Relaxed structures: Yb4As3

In Yb4As3, one Yb atom in 16 was replaced by Sr or Lu. All runs used one cell of 28 atoms, in which the atoms and the lattice relaxed.

Sr substituting for Yb in Yb4As3 (I-43d), 1 in 16, relaxed in r2SCAN (VASP):
{"group": "R3", "cell": {"a": 12.445, "c": 15.324}, "sites": [["As", "9b", 0.1625, 0.4546, 0.2056], ["As", "9b", 0.1625, 0.7095, 0.4611], ["As", "9b", 0.1674, 0.7087, 0.9586], ["As", "9b", 0.1677, 0.4582, 0.7081], ["Sr", "3a", 0, 0, 0.6768], ["Yb", "3a", 0, 0, 0.1782], ["Yb", "3a", 0, 0, 0.427], ["Yb", "3a", 0, 0, 0.9285], ["Yb", "9b", 0.0473, 0.5978, 0.2744], ["Yb", "9b", 0.0476, 0.4514, 0.5244], ["Yb", "9b", 0.0486, 0.4517, 0.0238], ["Yb", "9b", 0.0489, 0.5963, 0.7738]]}

Sr substituting for Yb in Yb4As3 (I-43d), 1 in 16, relaxed in PBEsol (VASP):
{"group": "R3", "cell": {"a": 12.326, "c": 15.194}, "sites": [["As", "9b", 0.1627, 0.4546, 0.2058], ["As", "9b", 0.163, 0.7099, 0.4612], ["As", "9b", 0.1676, 0.7088, 0.9586], ["As", "9b", 0.1678, 0.4581, 0.7083], ["Sr", "3a", 0, 0, 0.6765], ["Yb", "3a", 0, 0, 0.1773], ["Yb", "3a", 0, 0, 0.4264], ["Yb", "3a", 0, 0, 0.9277], ["Yb", "9b", 0.0482, 0.4513, 0.5246], ["Yb", "9b", 0.0482, 0.5989, 0.2746], ["Yb", "9b", 0.049, 0.4512, 0.0239], ["Yb", "9b", 0.0493, 0.5973, 0.7738]]}

Lu substituting for Yb in Yb4As3 (I-43d), 1 in 16, relaxed in r2SCAN (VASP):
{"group": "R3", "cell": {"a": 12.396, "c": 15.098}, "sites": [["As", "9b", 0.1656, 0.4585, 0.7089], ["As", "9b", 0.1658, 0.7081, 0.9586], ["As", "9b", 0.17, 0.7062, 0.4545], ["As", "9b", 0.1706, 0.4638, 0.2115], ["Lu", "3a", 0, 0, 0.6792], ["Yb", "3a", 0, 0, 0.1772], ["Yb", "3a", 0, 0, 0.4256], ["Yb", "3a", 0, 0, 0.9294], ["Yb", "9b", 0.0433, 0.5941, 0.2725], ["Yb", "9b", 0.0479, 0.5958, 0.7752], ["Yb", "9b", 0.0484, 0.4516, 0.5241], ["Yb", "9b", 0.0485, 0.4518, 0.0242]]}

Lu substituting for Yb in Yb4As3 (I-43d), 1 in 16, relaxed in PBEsol (VASP):
{"group": "R3", "cell": {"a": 12.282, "c": 14.958}, "sites": [["As", "9b", 0.1655, 0.4584, 0.709], ["As", "9b", 0.1661, 0.7082, 0.9586], ["As", "9b", 0.1698, 0.706, 0.4543], ["As", "9b", 0.1707, 0.4636, 0.2117], ["Lu", "3a", 0, 0, 0.6783], ["Yb", "3a", 0, 0, 0.1766], ["Yb", "3a", 0, 0, 0.4253], ["Yb", "3a", 0, 0, 0.9289], ["Yb", "9b", 0.0435, 0.5947, 0.2724], ["Yb", "9b", 0.048, 0.5965, 0.7753], ["Yb", "9b", 0.0489, 0.4512, 0.5244], ["Yb", "9b", 0.0489, 0.4516, 0.0246]]}
